Relaxed structures: PdSeS

The amount of Ir in PdSeS was varied, by putting it in place of one Pd atom (site 2 of 2) in cells of 24 and 12 atoms. In each cell the atoms and the lattice relaxed.

PdSeS (P21/c), relaxed in revTPSS (VASP):
{"group": "P2_1/c", "cell": {"a": 5.571, "b": 5.695, "c": 7.877, "beta": 92.42}, "sites": [["Pd", "2a", 0, 0, 0], ["Pd", "2d", 0.5, 0, 0.5], ["S", "4e", 0.1024, 0.1154, 0.4263], ["Se", "4e", 0.3888, 0.6114, 0.3946]]}

PdSeS (P21/c), relaxed in PBE (SIESTA):
{"group": "P2_1/c", "cell": {"a": 5.642, "b": 5.775, "c": 8.14, "beta": 93.12}, "sites": [["Pd", "2a", 0, 0, 0], ["Pd", "2d", 0.5, 0, 0.5], ["S", "4e", 0.1006, 0.115, 0.4276], ["Se", "4e", 0.3888, 0.6098, 0.3926]]}

Ir substituting for Pd (site 2 of 2) in PdSeS (P21/c), 12.5% Ir, relaxed in PBEsol (VASP):
24
Lattice="-5.8217 5.7346 0.0509 -5.8713 -5.7788 -0.0929 5.866 0.1455 6.5676" pbc="T T T"
Pd -2.936 -2.889 -0.046
Pd -5.847 -0.022 -0.021
Pd 0 0 0
Pd -2.911 2.867 0.025
S -6.481 3.48 0.341
Se -8.095 0.614 0.742
Se -2.266 0.613 0.752
S -6.334 -2.295 0.891
Se -3.65 3.615 2.377
Se -3.53 -2.24 2.611
S -5.218 0.706 2.651
S 0.602 0.712 2.779
Pd -0.003 -2.817 3.237
Pd -2.913 0.051 3.263
Pd 2.933 0.073 3.284
Ir 0.022 2.94 3.309
S -6.429 -0.611 3.746
S -0.609 -0.604 3.874
Se -2.297 2.341 3.915
Se -2.177 -3.513 4.149
S 0.507 2.396 5.635
Se -3.561 -0.512 5.773
Se 2.268 -0.513 5.784
S 0.654 -3.379 6.184

Ir substituting for Pd (site 2 of 2) in PdSeS (P21/c), 12.5% Ir, relaxed in revTPSS (VASP):
24
Lattice="-5.8026 5.7306 0.0569 -5.867 -5.7899 -0.1183 5.8646 0.1686 6.763" pbc="T T T"
Pd -2.933 -2.895 -0.059
Pd -5.835 -0.03 -0.031
Pd 0 0 0
Pd -2.901 2.865 0.028
S -6.456 3.454 0.302
Se -8.085 0.606 0.746
Se -2.272 0.597 0.761
S -6.301 -2.276 0.954
Se -3.639 3.621 2.409
Se -3.499 -2.253 2.721
S -5.194 0.71 2.751
S 0.615 0.725 2.862
Pd -0.001 -2.811 3.322
Pd -2.903 0.055 3.351
Pd 2.932 0.084 3.381
Ir 0.031 2.95 3.41
S -6.42 -0.615 3.84
S -0.611 -0.601 3.951
Se -2.306 2.362 3.981
Se -2.166 -3.511 4.292
S 0.496 2.386 5.747
Se -3.533 -0.487 5.941
Se 2.28 -0.497 5.955
S 0.651 -3.344 6.4

Ir substituting for Pd (site 2 of 2) in PdSeS (P21/c), 12.5% Ir, relaxed in PBE (SIESTA):
24
Lattice="-5.9419 5.8441 0.0488 -6.0001 -5.8968 -0.0881 5.9887 0.1456 6.783" pbc="T T T"
Pd -3 -2.948 -0.044
Pd -5.971 -0.026 -0.02
Pd 0 0 0
Pd -2.971 2.922 0.024
S -6.617 3.54 0.311
Se -8.269 0.618 0.772
Se -2.32 0.618 0.785
S -6.453 -2.353 0.964
Se -3.729 3.678 2.439
Se -3.601 -2.301 2.71
S -5.332 0.703 2.754
S 0.605 0.735 2.878
Pd -0.006 -2.876 3.347
Pd -2.977 0.046 3.372
Pd 2.994 0.073 3.391
Ir 0.023 2.995 3.416
S -6.559 -0.643 3.866
S -0.622 -0.61 3.99
Se -2.353 2.393 4.034
Se -2.224 -3.585 4.305
S 0.5 2.446 5.78
Se -3.633 -0.525 5.958
Se 2.315 -0.525 5.971
S 0.663 -3.447 6.432

Ir substituting for Pd (site 2 of 2) in PdSeS (P21/c), 25% Ir, relaxed in PBEsol (VASP):
12
Lattice="6.731 -0.0738 0.1795 -0.0697 5.6783 -0.0061 0.2141 0.0185 5.7661" pbc="T T T"
Pd 0 0 0
Pd 3.331 2.802 0.087
Se 4.151 0.588 0.736
S 6.158 3.363 0.859
S 0.632 0.651 2.245
Se 2.536 3.419 2.328
Ir 0.072 2.848 2.88
Pd 3.473 -0.028 2.973
Se 4.34 2.204 3.612
S 6.243 4.972 3.695
S 0.718 2.26 5.081
Se 2.725 5.035 5.204

Ir substituting for Pd (site 2 of 2) in PdSeS (P21/c), 25% Ir, relaxed in revTPSS (VASP):
12
Lattice="6.9254 -0.1074 0.226 -0.1 5.6622 -0.0146 0.2598 0.0093 5.7706" pbc="T T T"
Pd 0 0 0
Pd 3.413 2.777 0.106
Se 4.26 0.565 0.753
S 6.331 3.316 0.91
S 0.657 0.644 2.236
Se 2.588 3.369 2.363
Ir 0.08 2.836 2.878
Pd 3.593 -0.049 2.998
Se 4.497 2.195 3.619
S 6.428 4.92 3.746
S 0.754 2.248 5.072
Se 2.825 4.999 5.229

Ir substituting for Pd (site 2 of 2) in PdSeS (P21/c), 25% Ir, relaxed in PBE (SIESTA):
12
Lattice="6.9802 -0.0694 0.1693 -0.0676 5.7641 -0.0081 0.2104 0.017 5.876" pbc="T T T"
Pd 0 0 0
Pd 3.456 2.847 0.081
Se 4.318 0.585 0.736
S 6.397 3.411 0.87
S 0.641 0.665 2.292
Se 2.613 3.457 2.374
Ir 0.071 2.891 2.934
Pd 3.595 -0.026 3.023
Se 4.51 2.255 3.663
S 6.482 5.046 3.746
S 0.726 2.3 5.167
Se 2.805 5.126 5.301
